Relaxed structures: CaTaAs2

In CaTaAs2, one Ca atom in 7 was replaced by Sr, Ba or La. All runs used one cell of 28 atoms, in which the atoms and the lattice relaxed.

CaTaAs2 (R-3m), relaxed in HSE06 (our DFT code):
{"group": "R-3m", "cell": {"a": 3.764, "c": 20.518}, "sites": [["As", "6c", 0, 0, 0.2399], ["Ca", "3a", 0, 0, 0], ["Ta", "3b", 0, 0, 0.5]]}

CaTaAs2 (R-3m), relaxed in HSE12s (our DFT code):
{"group": "R-3m", "cell": {"a": 3.765, "c": 20.51}, "sites": [["As", "6c", 0, 0, 0.2398], ["Ca", "3a", 0, 0, 0], ["Ta", "3b", 0, 0, 0.5]]}

CaTaAs2 (R-3m), relaxed in optB88-vdW (CP2K):
{"group": "R-3m", "cell": {"a": 3.813, "c": 20.46}, "sites": [["As", "6c", 0, 0, 0.2405], ["Ca", "3a", 0, 0, 0], ["Ta", "3b", 0, 0, 0.5]]}

Sr substituting for Ca in CaTaAs2 (R-3m), 1 in 7, relaxed in r2SCAN (our DFT code):
{"group": "R-3", "cell": {"a": 10.045, "c": 20.534}, "sites": [["As", "6c", 0, 0, 0.2408], ["As", "18f", 0.0446, 0.2371, 0.427], ["As", "18f", 0.053, 0.2466, 0.9051], ["Ca", "18f", 0.0451, 0.2367, 0.6661], ["Sr", "3a", 0, 0, 0], ["Ta", "3b", 0, 0, 0.5], ["Ta", "18f", 0.0576, 0.2361, 0.1657]]}

Sr substituting for Ca in CaTaAs2 (R-3m), 1 in 7, relaxed in PBEsol (our DFT code):
{"group": "R-3", "cell": {"a": 9.897, "c": 20.507}, "sites": [["As", "6c", 0, 0, 0.2413], ["As", "18f", 0.0447, 0.2373, 0.4265], ["As", "18f", 0.0536, 0.2472, 0.9057], ["Ca", "18f", 0.0448, 0.2366, 0.6658], ["Sr", "3a", 0, 0, 0], ["Ta", "3b", 0, 0, 0.5], ["Ta", "18f", 0.0562, 0.2359, 0.1656]]}

Sr substituting for Ca in CaTaAs2 (R-3m), 1 in 7, relaxed in HSE06 (our DFT code):
{"group": "R-3", "cell": {"a": 9.986, "c": 20.67}, "sites": [["As", "6c", 0, 0, 0.2419], ["As", "18f", 0.0426, 0.237, 0.4274], ["As", "18f", 0.056, 0.2487, 0.9049], ["Ca", "18f", 0.0439, 0.2368, 0.6653], ["Sr", "3a", 0, 0, 0], ["Ta", "3b", 0, 0, 0.5], ["Ta", "18f", 0.0625, 0.2339, 0.1655]]}

Sr substituting for Ca in CaTaAs2 (R-3m), 1 in 7, relaxed in HSE12s (our DFT code):
{"group": "R-3", "cell": {"a": 9.987, "c": 20.654}, "sites": [["As", "6c", 0, 0, 0.2415], ["As", "18f", 0.0433, 0.8061, 0.4276], ["As", "18f", 0.0551, 0.807, 0.9049], ["Ca", "18f", 0.0443, 0.8075, 0.6655], ["Sr", "3a", 0, 0, 0], ["Ta", "3b", 0, 0, 0.5], ["Ta", "18f", 0.0607, 0.8266, 0.1656]]}

Ba substituting for Ca in CaTaAs2 (R-3m), 1 in 7, relaxed in r2SCAN (our DFT code):
{"group": "R-3", "cell": {"a": 10.067, "c": 20.72}, "sites": [["As", "6c", 0, 0, 0.24], ["As", "18f", 0.0429, 0.2356, 0.4268], ["As", "18f", 0.0564, 0.2529, 0.9032], ["Ba", "3a", 0, 0, 0], ["Ca", "18f", 0.0437, 0.2358, 0.6661], ["Ta", "3b", 0, 0, 0.5], ["Ta", "18f", 0.064, 0.2386, 0.1654]]}

Ba substituting for Ca in CaTaAs2 (R-3m), 1 in 7, relaxed in PBEsol (our DFT code):
{"group": "R-3", "cell": {"a": 9.913, "c": 20.701}, "sites": [["As", "6c", 0, 0, 0.2411], ["As", "18f", 0.0418, 0.2356, 0.4264], ["As", "18f", 0.0591, 0.2547, 0.9037], ["Ba", "3a", 0, 0, 0], ["Ca", "18f", 0.0427, 0.2359, 0.6653], ["Ta", "3b", 0, 0, 0.5], ["Ta", "18f", 0.0652, 0.2377, 0.1652]]}

Ba substituting for Ca in CaTaAs2 (R-3m), 1 in 7, relaxed in HSE06 (our DFT code):
{"group": "R-3", "cell": {"a": 10.002, "c": 20.851}, "sites": [["As", "6c", 0, 0, 0.2409], ["As", "18f", 0.0412, 0.2357, 0.4272], ["As", "18f", 0.0593, 0.2547, 0.9032], ["Ba", "3a", 0, 0, 0], ["Ca", "18f", 0.0426, 0.2357, 0.6653], ["Ta", "3b", 0, 0, 0.5], ["Ta", "18f", 0.0682, 0.2367, 0.1653]]}

Ba substituting for Ca in CaTaAs2 (R-3m), 1 in 7, relaxed in HSE12s (our DFT code):
{"group": "R-3", "cell": {"a": 10.003, "c": 20.844}, "sites": [["As", "6c", 0, 0, 0.2404], ["As", "18f", 0.042, 0.2359, 0.4273], ["As", "18f", 0.0584, 0.2542, 0.9031], ["Ba", "3a", 0, 0, 0], ["Ca", "18f", 0.0431, 0.2357, 0.6655], ["Ta", "3b", 0, 0, 0.5], ["Ta", "18f", 0.0662, 0.237, 0.1653]]}

La substituting for Ca in CaTaAs2 (R-3m), 1 in 7, relaxed in r2SCAN (our DFT code) (doubtful):
{"group": "R-3", "cell": {"a": 10.083, "c": 20.346}, "sites": [["As", "6c", 0, 0, 0.2378], ["As", "18f", 0.0482, 0.8102, 0.4267], ["As", "18f", 0.0488, 0.8047, 0.9063], ["Ca", "18f", 0.0456, 0.811, 0.6669], ["La", "3a", 0, 0, 0], ["Ta", "3b", 0, 0, 0.5], ["Ta", "18f", 0.0472, 0.8078, 0.1655]]}

La substituting for Ca in CaTaAs2 (R-3m), 1 in 7, relaxed in PBEsol (our DFT code):
{"group": "R-3", "cell": {"a": 9.943, "c": 20.284}, "sites": [["As", "6c", 0, 0, 0.2392], ["As", "18f", 0.0478, 0.8096, 0.4264], ["As", "18f", 0.0502, 0.8045, 0.9068], ["Ca", "18f", 0.0454, 0.8106, 0.6666], ["La", "3a", 0, 0, 0], ["Ta", "3b", 0, 0, 0.5], ["Ta", "18f", 0.0493, 0.8118, 0.1651]]}

La substituting for Ca in CaTaAs2 (R-3m), 1 in 7, relaxed in HSE06 (our DFT code):
{"group": "R-3", "cell": {"a": 10.035, "c": 20.423}, "sites": [["As", "6c", 0, 0, 0.2357], ["As", "18f", 0.0466, 0.2427, 0.9068], ["As", "18f", 0.0504, 0.2385, 0.4266], ["Ca", "18f", 0.0465, 0.234, 0.6675], ["La", "3a", 0, 0, 0], ["Ta", "3b", 0, 0, 0.5], ["Ta", "18f", 0.0419, 0.241, 0.165]]}

La substituting for Ca in CaTaAs2 (R-3m), 1 in 7, relaxed in HSE12s (our DFT code):
{"group": "R-3", "cell": {"a": 10.031, "c": 20.421}, "sites": [["As", "6c", 0, 0, 0.2363], ["As", "18f", 0.0473, 0.2435, 0.9065], ["As", "18f", 0.0498, 0.2385, 0.4268], ["Ca", "18f", 0.0462, 0.2342, 0.6673], ["La", "3a", 0, 0, 0], ["Ta", "3b", 0, 0, 0.5], ["Ta", "18f", 0.0436, 0.2401, 0.165]]}

La substituting for Ca in CaTaAs2 (R-3m), 1 in 7, relaxed in optB88-vdW (CP2K):
{"group": "R-3", "cell": {"a": 10.161, "c": 20.396}, "sites": [["As", "6c", 0, 0, 0.2388], ["As", "18f", 0.0476, 0.238, 0.4263], ["As", "18f", 0.05, 0.2459, 0.9066], ["Ca", "18f", 0.0454, 0.2348, 0.6668], ["La", "3a", 0, 0, 0], ["Ta", "3b", 0, 0, 0.5], ["Ta", "18f", 0.0492, 0.2382, 0.1651]]}
